Relaxed structures: RbKCdSn

In RbKCdSn, a fraction x of the Sn atoms was replaced by Si. Every composition used one cell of 8 atoms with 2 of these sites, and the atoms and the lattice relaxed.

RbKCdSn (Amm2), relaxed in PBEsol (VASP):
{"group": "Amm2", "cell": {"a": 6.481, "b": 11.062, "c": 8.571}, "sites": [["Cd", "4c", 0.2495, 0, 0.6491], ["K", "4e", 0.5, 0.1717, 0.2966], ["Rb", "4d", 0, 0.1726, 0.0068], ["Sn", "2a", 0, 0, 0.3866], ["Sn", "2b", 0.5, 0, 0.9109]]}

RbKCdSn (Amm2), relaxed in PBEsol+D3 (GPAW):
{"group": "Amm2", "cell": {"a": 6.369, "b": 10.931, "c": 8.55}, "sites": [["Cd", "4c", 0.2504, 0, 0.6489], ["K", "4e", 0.5, 0.172, 0.292], ["Rb", "4d", 0, 0.172, 0.0112], ["Sn", "2a", 0, 0, 0.3865], ["Sn", "2b", 0.5, 0, 0.9116]]}

RbKCdSn (Amm2), relaxed in SOGGA (VASP):
{"group": "Amm2", "cell": {"a": 6.439, "b": 11.041, "c": 8.555}, "sites": [["Cd", "4c", 0.2494, 0, 0.6491], ["K", "4e", 0.5, 0.1716, 0.2963], ["Rb", "4d", 0, 0.1727, 0.0071], ["Sn", "2a", 0, 0, 0.386], ["Sn", "2b", 0.5, 0, 0.9113]]}

RbKCdSn (Amm2), relaxed in SCAN (VASP):
{"group": "Amm2", "cell": {"a": 6.632, "b": 11.136, "c": 8.542}, "sites": [["Cd", "4c", 0.2517, 0, 0.6481], ["K", "4e", 0.5, 0.1713, 0.2981], ["Rb", "4d", 0, 0.1708, 0.0059], ["Sn", "2a", 0, 0, 0.3907], ["Sn", "2b", 0.5, 0, 0.9077]]}

Rb2K2Cd2SnSi (Amm2), relaxed in PBEsol (VASP):
{"group": "Amm2", "cell": {"a": 6.422, "b": 10.843, "c": 8.302}, "sites": [["Cd", "4c", 0.2412, 0, 0.6379], ["K", "4e", 0.5, 0.1687, 0.2989], ["Rb", "4d", 0, 0.174, 0.0155], ["Si", "2a", 0, 0, 0.3942], ["Sn", "2b", 0.5, 0, 0.9036]]}

Rb2K2Cd2SnSi (Amm2), relaxed in PBEsol+D3 (GPAW):
{"group": "Amm2", "cell": {"a": 6.305, "b": 10.735, "c": 8.294}, "sites": [["Cd", "4c", 0.2423, 0, 0.6376], ["K", "4e", 0.5, 0.1688, 0.2946], ["Rb", "4d", 0, 0.1731, 0.0202], ["Si", "2a", 0, 0, 0.3934], ["Sn", "2b", 0.5, 0, 0.9041]]}

Rb2K2Cd2SnSi (Amm2), relaxed in SOGGA (VASP):
{"group": "Amm2", "cell": {"a": 6.374, "b": 10.819, "c": 8.293}, "sites": [["Cd", "4c", 0.2414, 0, 0.6378], ["K", "4e", 0.5, 0.1684, 0.2987], ["Rb", "4d", 0, 0.1742, 0.0159], ["Si", "2a", 0, 0, 0.3936], ["Sn", "2b", 0.5, 0, 0.904]]}

Rb2K2Cd2SnSi (Amm2), relaxed in SCAN (VASP):
{"group": "Amm2", "cell": {"a": 6.534, "b": 10.915, "c": 8.292}, "sites": [["Cd", "4c", 0.2401, 0, 0.6391], ["K", "4e", 0.5, 0.1676, 0.2992], ["Rb", "4d", 0, 0.173, 0.0136], ["Si", "2a", 0, 0, 0.398], ["Sn", "2b", 0.5, 0, 0.9005]]}

RbKCdSi (Amm2), relaxed in PBEsol (VASP):
{"group": "Amm2", "cell": {"a": 6.282, "b": 10.625, "c": 8.106}, "sites": [["Cd", "4c", 0.2501, 0, 0.6486], ["K", "4e", 0.5, 0.1706, 0.2916], ["Rb", "4d", 0, 0.1704, 0.0123], ["Si", "2a", 0, 0, 0.4015], ["Si", "2b", 0.5, 0, 0.8961]]}

RbKCdSi (Amm2), relaxed in PBEsol+D3 (GPAW):
{"group": "Amm2", "cell": {"a": 6.173, "b": 10.555, "c": 8.092}, "sites": [["Cd", "4c", 0.2504, 0, 0.6486], ["K", "4e", 0.5, 0.1696, 0.2881], ["Rb", "4d", 0, 0.1695, 0.0155], ["Si", "2a", 0, 0, 0.4006], ["Si", "2b", 0.5, 0, 0.8973]]}

RbKCdSi (Amm2), relaxed in SCAN (VASP):
{"group": "Amm2", "cell": {"a": 6.319, "b": 10.717, "c": 8.164}, "sites": [["Cd", "4c", 0.2507, 0, 0.6475], ["K", "4e", 0.5, 0.1698, 0.2932], ["Rb", "4d", 0, 0.1695, 0.0124], ["Si", "2a", 0, 0, 0.404], ["Si", "2b", 0.5, 0, 0.8921]]}
